La2Zn2In (P4/mbm)

The starting structure is a calculated one from the Alexandria database (agm002246076).

Structure relaxed by r2SCAN in our DFT code. Also run on that structure: the hybrid HSE06 (our DFT code). Relaxed separately: PBEsol (our DFT code) and the machine-learned potential PET-OMAD-S.

Computing times, on virtual CPUs of a shared AMD EPYC server
Method | k-points | One run
r2SCAN (our DFT code) | 4×4×7 | 50 s on 1 CPU
r2SCAN (VASP) | 4×4×7 | not given
PBEsol (our DFT code) | 4×4×7 | 26 s on 1 CPU
r2SCAN+SOC (our DFT code) | 4×4×7 | 71 s on 2 CPUs
HSE06 (our DFT code) | 4×4×7 | 86 s on 4 CPUs
PET-OMAD-S | n/a | under 1 s on 1 CPU
One run is the wall time to compute the 10-atom cell from scratch, at fixed geometry with those k-points, plus any analysis of its bands, orbitals and charges, which differs between methods.

HSE06 tends to make a metal's bands too wide and its moments too large, so a GGA is often nearer to measurement. The density of states is a broadened average over interpolated bands, and can be 20% or more from the value at the Fermi level itself.

data_La2Zn2In
_symmetry_space_group_name_H-M 'P4/mbm'
_symmetry_Int_Tables_number 127
_cell_length_a 7.3
_cell_length_b 7.3
_cell_length_c 4.801
_cell_angle_alpha 90
_cell_angle_beta 90
_cell_angle_gamma 90
loop_
_atom_site_label
_atom_site_fract_x
_atom_site_fract_y
_atom_site_fract_z
Zn1 0.1234 0.3766 0.5
In1 0 0 0.5
La1 0.3244 0.1756 0

Formation energy (eV/atom): r2SCAN gives −0.475, PBEsol gives −0.401, PET-OMAD-S gives −0.427
Volume per atom (Å³): r2SCAN gives 25.59, PBEsol gives 24.44, PET-OMAD-S gives 24.09
Bulk modulus (GPa): PBEsol gives 57, PET-OMAD-S gives 58
Density of states at E_F (states/eV per atom): r2SCAN gives 0.86, HSE06 gives 0.77, PBEsol gives 0.86
Highest phonon at Γ (cm⁻¹): PBEsol gives 187, PET-OMAD-S gives 162

It has no band gap in r2SCAN. It has none in HSE06 either.

At 0 K, PBEsol finds no imaginary vibration at the zone centre.